Computed properties of PdAu3In2 (C2/m)

The starting structure is a calculated one from the Alexandria database (agm003426552).

The geometry is from PBEsol (our DFT code, 420 eV cutoff) under symmetry constraints. Single-point runs followed with the hybrid HSE06 (our DFT code). Values from the machine-learned potential PET-MAD-S 1.6 follow a separate relaxation.

Computing times, on virtual CPUs of a shared AMD EPYC server
Method | k-points | One run
PBEsol (our DFT code) | 9×9×9 | 3.1 min on 2 CPUs
r2SCAN (VASP) | 9×9×9 | not given
HSE06 (our DFT code) | 9×9×9 | 2 min on 16 CPUs
PET-MAD-S 1.6 | n/a | under 1 s on 1 CPU
One run is the wall time to compute the 12-atom cell from scratch, at fixed geometry with those k-points, plus any analysis of its bands, orbitals and charges, which differs between methods.

HSE06 tends to make a metal's bands too wide and its moments too large, so a GGA is often nearer to measurement. The density of states is a broadened average over interpolated bands, and can be 20% or more from the value at the Fermi level itself.

Formation energy (eV/atom): PBEsol gives −0.201, PET-MAD-S 1.6 gives −0.232
Volume per atom (Å³): PBEsol gives 18.16, PET-MAD-S 1.6 gives 18.65
Bulk modulus (GPa): PBEsol gives 109, PET-MAD-S 1.6 gives 89
Density of states within 0.4 eV of E_F (states/eV per atom): PBEsol gives 0.31, HSE06 gives 0.25
Shear modulus (GPa): PBEsol gives 19, PET-MAD-S 1.6 gives 18
Debye temperature from elasticity (K): PBEsol gives 151, PET-MAD-S 1.6 gives 144
Highest phonon at Γ (cm⁻¹): PBEsol gives 171, PET-MAD-S 1.6 gives 166

It has no band gap in PBEsol. It has none in HSE06 either.

At 0 K, PBEsol finds no imaginary vibration at the zone centre.

The crystal is monoclinic, C2/m (No. 12), with a = 13.046 Å, b = 3.765 Å, c = 9.637 Å, β = 112.9°. Its sites are Pd 4i (0.1197, 0, 0.077); In 4i (0.7859, 0, 0.137), 4i (0.4893, 0, 0.152); Au 4i (0.0543, 0, 0.390), 4i (0.2880, 0, 0.626), 4i (0.3780, 0, 0.368).